Relaxed structures: Ga4AlBi5

In Ga4AlBi5, one Ga atom in 12 (site 1 of 2) was replaced by Si or Ge. All runs used one cell of 30 atoms, in which the atoms and the lattice relaxed.

Ga4AlBi5 (Cm), relaxed in PBEsol:
{"group": "Cm", "cell": {"a": 7.742, "b": 22.431, "c": 4.469, "beta": 124.96}, "sites": [["Al", "2a", 0.2498, 0.5, 0.7487], ["Bi", "2a", 0.4977, 0, 0.9984], ["Bi", "4b", 0.0002, 0.3001, 0.0011], ["Bi", "4b", 0.4998, 0.3995, 0.0009], ["Ga", "4b", 0.2503, 0.1003, 0.7496], ["Ga", "4b", 0.2509, 0.2997, 0.7499]]}

Si substituting for Ga (site 1 of 2) in Ga4AlBi5 (Cm), 1 in 12, relaxed in PBEsol:
30
Lattice="-4.4921 -0.0003 -6.3439 -8.9813 0.0004 6.342 2.2459 11.2071 3.1726" pbc="T T T"
Bi -6.757 0.002 -3.157
Bi -2.276 4.46 -3.177
Bi -2.237 8.952 -3.132
Al -9.007 0.018 -1.569
Ga -4.505 4.497 -1.576
Ga -4.507 8.962 -1.544
Bi -4.472 2.241 -0.023
Bi -8.971 2.273 -0.005
Bi -0.033 2.27 -0.01
Bi -8.969 6.714 -0.01
Bi -4.512 6.727 0.026
Ga -11.235 2.236 1.535
Ga -6.719 2.246 1.552
Ga -2.26 2.242 1.593
Ga -11.181 6.71 1.588
Ga -6.761 6.693 1.605
Ga -2.263 6.744 1.581
Al -2.259 11.182 1.578
Bi -6.725 0.017 3.152
Bi -6.724 4.457 3.171
Bi -2.226 4.493 3.153
Bi -6.75 8.951 3.196
Bi -2.244 8.957 3.186
Ga -8.987 4.504 4.713
Ga -4.471 4.493 4.729
Al -8.939 0.002 4.759
Si -8.976 8.96 4.764
Ga -4.486 8.965 4.785
Bi -8.972 6.747 6.348
Bi -8.97 11.185 6.331

Ge substituting for Ga (site 1 of 2) in Ga4AlBi5 (Cm), 1 in 12, relaxed in PBEsol:
30
Lattice="-4.4985 -0.0006 -6.3541 -8.9895 0.0005 6.3487 2.2493 11.2208 3.178" pbc="T T T"
Bi -6.755 0.005 -3.177
Bi -2.245 0.03 -3.161
Bi -2.271 4.471 -3.174
Bi -2.289 8.963 -3.174
Al -9.004 0.02 -1.588
Ga -4.508 4.497 -1.584
Ga -4.519 8.972 -1.554
Bi -8.981 2.268 -0.004
Bi -4.485 2.251 -0.012
Bi -0.023 2.267 -0.002
Bi -8.979 6.725 -0.011
Bi -4.506 6.729 0.013
Bi 0.003 6.706 0.032
Ga -11.244 2.254 1.542
Ga -2.259 2.25 1.59
Ga -6.732 2.253 1.565
Ga -11.2 6.71 1.586
Ga -6.756 6.702 1.593
Ga -2.268 6.738 1.593
Al -2.266 11.208 1.591
Bi -6.731 0.013 3.156
Bi -6.731 4.472 3.177
Bi -2.236 4.491 3.169
Bi -6.713 8.964 3.167
Bi -2.244 8.966 3.183
Ga -8.993 4.493 4.725
Ga -4.482 4.494 4.747
Al -8.954 0.011 4.76
Ge -8.991 8.972 4.766
Ga -4.481 8.975 4.784
